Trigonal Ti3VC2Ge2 from first principles

The starting structure is a calculated one from the Open Quantum Materials Database.

Structure relaxed by r2SCAN in our DFT code. Relaxed separately: the hybrid HSE06 (our DFT code) and PBEsol (our DFT code).

Computing times, on virtual CPUs of a shared AMD EPYC server
Method | k-points | One run
r2SCAN (our DFT code) | 15×15×3 | 75 s on 1 CPU
PBEsol (our DFT code) | 15×15×3 | 54 s on 1 CPU
MS1 (VASP) | 15×15×3 | not given
r2SCAN+rVV10 (our DFT code) | 15×15×3 | 47 s on 1 CPU
HSE06 (our DFT code) | 12×12×3 | 73 s on 6 CPUs
One run is the wall time to compute the 8-atom cell from scratch, at fixed geometry with those k-points, plus any analysis of its bands, orbitals and charges, which differs between methods.

The formation energy's elemental references include diamond-cubic C. The resistivity is only the part that phonons cause in a perfect, ordered crystal, by the Boltzmann equation with harmonic phonons and no thermal expansion. In tests, half of 74 compounds measured 1.1 to 2 times r2SCAN's value, or 1.2 to 2.1 times PBEsol's, in part from their defects. A quarter measured more, carbides often several times as much, and a few about a third less than was computed. The mean over directions is the inverse of the mean conductivity, and is near a polycrystal's value. HSE06 tends to make a metal's bands too wide and its moments too large, so a GGA is often nearer to measurement.

The crystal is trigonal (P3m1). Its primitive cell in extended XYZ format, in Å:
8
Lattice="3.059 0 0 -1.5295 2.6492 0 0 0 12.7104" pbc="T T T"
C 1.53 0.883 5.306
C 1.53 0.883 11.546
Ti 0 0 12.7
Ti 0 0 4.147
Ti 0 1.766 6.473
V 0 1.766 10.487
Ge 0 0 8.541
Ge 0 1.766 2.07

Property | Method and value
Formation energy (eV/atom) | r2SCAN gives −0.828, HSE06 gives −0.842, PBEsol gives −0.826
Volume per atom (Å³) | r2SCAN gives 12.88, HSE06 gives 12.70, PBEsol gives 12.60
Resistivity from phonons at 300 K (mean over directions), in μΩ cm | r2SCAN gives 38.2, PBEsol gives 29.1
Bulk modulus (GPa) | PBEsol gives 178

It has no band gap in r2SCAN, and the states at the Fermi level are mainly Ti d and V d. It has none in HSE06 either.

At 0 K, r2SCAN finds no imaginary vibration in a supercell of 400 atoms.